Relaxed structures: CH4

In CH4, every C atom was replaced by Si or Ge. Each began in the structure of CH4, and the atoms and the lattice relaxed within its symmetry.

CH4 (I-43m), relaxed in HSE06+D3 (VASP) (doubtful: two programs disagree under rev-vdW-DF2):
{"group": "I-43m", "cell": {"a": 4.542}, "sites": [["C", "2a", 0, 0, 0], ["H", "8c", 0.1384, 0.1384, 0.8616]]}

CH4 (I-43m), relaxed in rev-vdW-DF2 (VASP) (doubtful: two programs disagree under rev-vdW-DF2):
{"group": "I-43m", "cell": {"a": 4.517}, "sites": [["C", "2a", 0, 0, 0], ["H", "8c", 0.1403, 0.1403, 0.8597]]}

CH4 (I-43m), relaxed in r2SCAN+D3(BJ) (VASP) (doubtful: two programs disagree under rev-vdW-DF2):
{"group": "I-43m", "cell": {"a": 4.438}, "sites": [["C", "2a", 0, 0, 0], ["H", "8c", 0.1417, 0.1417, 0.8583]]}

CH4 (I-43m), relaxed in LDA (GPAW):
{"group": "I-43m", "cell": {"a": 4.212}, "sites": [["C", "2a", 0, 0, 0], ["H", "8c", 0.1509, 0.1509, 0.8491]]}

CH4 (I-43m), relaxed in optB88-vdW (SIESTA):
{"group": "I-43m", "cell": {"a": 4.498}, "sites": [["C", "2a", 0, 0, 0], ["H", "8c", 0.144, 0.144, 0.856]]}

SiH4 (I-43m), relaxed in rev-vdW-DF2 (VASP) (doubtful: two programs disagree under rev-vdW-DF2):
{"group": "I-43m", "cell": {"a": 5.089}, "sites": [["H", "8c", 0.1692, 0.1692, 0.8308], ["Si", "2a", 0, 0, 0]]}

SiH4 (I-43m), relaxed in r2SCAN+D3(BJ) (VASP) (doubtful: two programs disagree under rev-vdW-DF2):
{"group": "I-43m", "cell": {"a": 5.042}, "sites": [["H", "8c", 0.1693, 0.1693, 0.8307], ["Si", "2a", 0, 0, 0]]}

SiH4 (I-43m), relaxed in optB88-vdW (SIESTA):
{"group": "I-43m", "cell": {"a": 5.088}, "sites": [["H", "8c", 0.1713, 0.1713, 0.8287], ["Si", "2a", 0, 0, 0]]}

GeH4 (I-43m), relaxed in HSE06+D3 (VASP) (doubtful: two programs disagree under rev-vdW-DF2):
{"group": "I-43m", "cell": {"a": 5.397}, "sites": [["Ge", "2a", 0, 0, 0], ["H", "8c", 0.1629, 0.1629, 0.8371]]}

GeH4 (I-43m), relaxed in rev-vdW-DF2 (VASP) (doubtful: two programs disagree under rev-vdW-DF2):
{"group": "I-43m", "cell": {"a": 5.266}, "sites": [["Ge", "2a", 0, 0, 0], ["H", "8c", 0.1682, 0.1682, 0.8318]]}

GeH4 (I-43m), relaxed in r2SCAN+D3(BJ) (VASP) (doubtful: two programs disagree under rev-vdW-DF2):
{"group": "I-43m", "cell": {"a": 5.175}, "sites": [["Ge", "2a", 0, 0, 0], ["H", "8c", 0.1697, 0.1697, 0.8303]]}

GeH4 (I-43m), relaxed in LDA (GPAW):
{"group": "I-43m", "cell": {"a": 4.892}, "sites": [["Ge", "2a", 0, 0, 0], ["H", "8c", 0.1824, 0.1824, 0.8176]]}

GeH4 (I-43m), relaxed in optB88-vdW (SIESTA):
{"group": "I-43m", "cell": {"a": 5.224}, "sites": [["Ge", "2a", 0, 0, 0], ["H", "8c", 0.1713, 0.1713, 0.8287]]}
